Computed properties of HfZr2MoN4 (C2/m)

HfZr2MoN4 was built from HfZr2TiN4 (C2/m; itself made from TiN by substitution) by replacing Ti by Mo.

r2SCAN: meta-GGA DFT (VASP), gave the structure
PBEsol: plane-wave DFT (VASP), relaxed for itself
PET-OMat-S: machine-learned potential, relaxed for itself

Computing times, on virtual CPUs of a shared Intel Xeon server
Method | k-points | One run
r2SCAN (VASP) | 12×12×7 | not given
r2SCAN (GPAW) | 12×12×7 | 20 min on 8 CPUs
PBEsol (VASP) | 12×12×7 | not given
SCAN (VASP) | 12×12×7 | not given
PET-OMat-S | n/a | under 1 s on 1 CPU
One run is the wall time to compute the 8-atom cell from scratch, at fixed geometry with those k-points, plus any analysis of its bands, orbitals and charges, which differs between methods.

The density of states is a broadened average over interpolated bands, and can be 20% or more from the value at the Fermi level itself.

The crystal is monoclinic (C2/m). Its primitive cell in fractional coordinates:
a, b, c = 5.45, 5.45, 5.663 Å; α, β, γ = 101.2°, 101.2°, 33.87°
N 0.1234 0.1234 0.3909
N 0.6273 0.6273 0.8593
N 0.3727 0.3727 0.1407
N 0.8766 0.8766 0.6091
Mo 0 0 0
Zr 0.2673 0.2673 0.7646
Zr 0.7326 0.7326 0.2354
Hf 0.5 0.5 0.5

Property | r2SCAN | PBEsol | PET-OMat-S
Formation energy (eV/atom) | −1.631 | −1.611 | −1.448
Volume per atom (Å³) | 11.47 | 11.21 | 11.54
Bulk modulus (GPa) | n/a | n/a | 254
Density of states at E_F (states/eV per atom) | 0.17 | 0.21 | n/a

It has no band gap in r2SCAN, and the states at the Fermi level are mainly Mo d and Zr d.

At 0 K, PET-OMat-S finds it unstable, with imaginary vibration at the zone centre (down to 45i cm⁻¹).